Trigonal CaAlAs from first principles

The starting structure is that of BaSi2 (P-3m1), with Ba replaced by Ca and Si replaced by equal parts of Al and As in one ordered arrangement.

PBEsol: plane-wave DFT (Quantum ESPRESSO), gave the structure
PET-MAD-S 1.6: machine-learned potential, relaxed for itself

Computing times, on virtual CPUs of a shared server
Method | k-points | One run
PBEsol (Quantum ESPRESSO) | 11×11×7 | 58 s on 1 CPU
r2SCAN (VASP) | 11×11×7 | not given
PET-MAD-S 1.6 | n/a | under 1 s on 1 CPU
One run is the wall time to compute the 3-atom cell from scratch, at fixed geometry with those k-points, plus any analysis of its bands, orbitals and charges, which differs between methods.

The density of states is a broadened average over interpolated bands, and can be 20% or more from the value at the Fermi level itself.

Formation energy (eV/atom): PBEsol gives −0.613, PET-MAD-S 1.6 gives −0.727
Volume per atom (Å³): PBEsol gives 23.92, PET-MAD-S 1.6 gives 24.35
Bulk modulus (GPa): PET-MAD-S 1.6 gives 50
Density of states at E_F (states/eV per atom): PBEsol gives 0.11
Shear modulus (GPa): PET-MAD-S 1.6 gives 31
Debye temperature from elasticity (K): PET-MAD-S 1.6 gives 353
Highest phonon at Γ (cm⁻¹): PET-MAD-S 1.6 gives 303

It has no band gap in PBEsol.

At 0 K, PBEsol in the program VASP finds no imaginary vibration at the zone centre.

{"space_group": "P3m1 (No. 156)", "abc_angstrom": [3.961, 3.961, 5.282], "angles": [90, 90, 120], "sites": [["Al", "1c", 0.6667, 0.3333, 0.4098], ["Ca", "1b", 0.3333, 0.6667, 0.971], ["As", "1a", 0, 0, 0.6191]]}